Hexagonal Zr2V12GaPb11 from first principles

The starting structure is that of Zr2Mn12GaSn11 (Amm2), with Mn replaced by V, and Sn replaced by Pb.

VASP relaxed the atoms and the lattice in PBE, with PBE PAW potentials (V_pv, Ga_d, Zr_sv, Pb_d), a 520 eV cutoff, Gaussian smearing of 0.1 eV and 2×6×6 k-points along the computed cell's own vectors. The spins are collinear and spin–orbit coupling is left out, so no moment has an orbital part. An atom's moment is the part within a sphere round it, so the atoms' moments needn't add up to the cell's.

Computing times, on virtual CPUs of a shared Intel Xeon server
Method | k-points | Work | Runs | Total CPU time
PBE (VASP) | 2×6×6 | 1 cell of 26 atoms, relaxed | 4 | 11 h
A total includes any relaxation, mostly from another method's geometry, and further runs for band edges, spin states, other properties or references, whose cells and meshes can differ.

The PBE formation energy is against the pure elements, each relaxed by the same method, and has no fitted corrections. In a test on known compounds, such values lay typically 0.05 eV per atom from measured enthalpies, and over 0.18 in one case of ten.

The crystal is hexagonal, P-6m2 (No. 187), with a = 5.544 Å, c = 18.859 Å. These and the sites are of the conventional cell, and the computed one has 26 atoms.

Element | Site | Position | Spin moment in PBE (μB)
V | 6n | 0.1802, 0.3604, 0.1181 | 0.00
V | 6n | 0.1647, 0.3293, 0.3759 | 0.00
Ga | 1c | 1/3, 2/3, 0 | 0.00
Zr | 1e | 2/3, 1/3, 0 | 0.00
Zr | 1f | 2/3, 1/3, 1/2 | 0.00
Pb | 2i | 2/3, 1/3, 0.1584 | 0.00
Pb | 2i | 2/3, 1/3, 0.3392 | 0.00
Pb | 2h | 1/3, 2/3, 0.2498 | 0.00
Pb | 2g | 0, 0, 0.2451 | 0.00
Pb | 1d | 1/3, 2/3, 1/2 | 0.00
Pb | 1a | 0, 0, 0 | 0.00
Pb | 1b | 0, 0, 1/2 | 0.00

Net spin moment of the 26-atom cell: PBE gives 0.00 μB
Formation energy: PBE gives 0.139 eV/atom
Volume: PBE gives 19.31 Å³ per atom

In PBE the state given has no atom with a moment of 0.1 μB or more, and no gap or one of under 0.1 eV. Its spins started with sizes of 2.5 μB on V. The crystal was first relaxed from a start with parallel spins, and two other patterns of signs were then tried at that geometry. Both ended with much the same moments as the first. An order that wasn't tried may lie lower. The relaxation kept the symmetry of the atoms and their starting spins. Any distortions of under 0.02 Å were then averaged out. The crystal started in the space group Amm2 and ended in P-6m2.

As the formation energy is positive, the crystal is unstable against its elements in this method.